Relaxed structures: RuNbO4

A uniaxial stress strained RuNbO4 along [100]. Positive strain is tensile. Indices refer to the conventional cell of the ordered crystal (Cmmm). On the tetragonal axes of the simpler crystal in which Ru and Nb aren't told apart, [100] is of the type <110>. The atoms and the rest of the lattice relaxed, so that the only stress is the imposed one.

RuNbO4 (Cmmm), -0.8% uniaxial strain along [100], spin-polarized, relaxed in PBE:
{"group": "Cmmm", "cell": {"a": 6.644, "b": 6.727, "c": 3.065}, "sites": [["Nb", "2a", 0, 0, 0], ["O", "4g", 0.1992, 0.5, 0], ["O", "4j", 0, 0.1957, 0.5], ["Ru", "2c", 0, 0.5, 0.5]]}

RuNbO4 (Cmmm), +0.8% uniaxial strain along [100], spin-polarized, relaxed in PBE:
{"group": "Cmmm", "cell": {"a": 6.744, "b": 6.751, "c": 3.034}, "sites": [["Nb", "2a", 0, 0, 0], ["O", "4h", 0.1968, 0, 0.5], ["O", "4i", 0, 0.2988, 0], ["Ru", "2c", 0, 0.5, 0.5]]}

RuNbO4 (Cmmm), +1.6% uniaxial strain along [100], spin-polarized, relaxed in PBE:
{"group": "Cmmm", "cell": {"a": 6.75, "b": 6.805, "c": 3.021}, "sites": [["Nb", "2a", 0, 0, 0], ["O", "4h", 0.1973, 0, 0.5], ["O", "4i", 0, 0.2981, 0], ["Ru", "2c", 0, 0.5, 0.5]]}

RuNbO4 (Cmmm), +1.6% uniaxial strain along [100], other dimensions held, spin-polarized, relaxed in PBE:
{"group": "Cmmm", "cell": {"a": 6.737, "b": 6.805, "c": 3.047}, "sites": [["Nb", "2a", 0, 0, 0], ["O", "4h", 0.1962, 0, 0.5], ["O", "4i", 0, 0.2986, 0], ["Ru", "2c", 0, 0.5, 0.5]]}
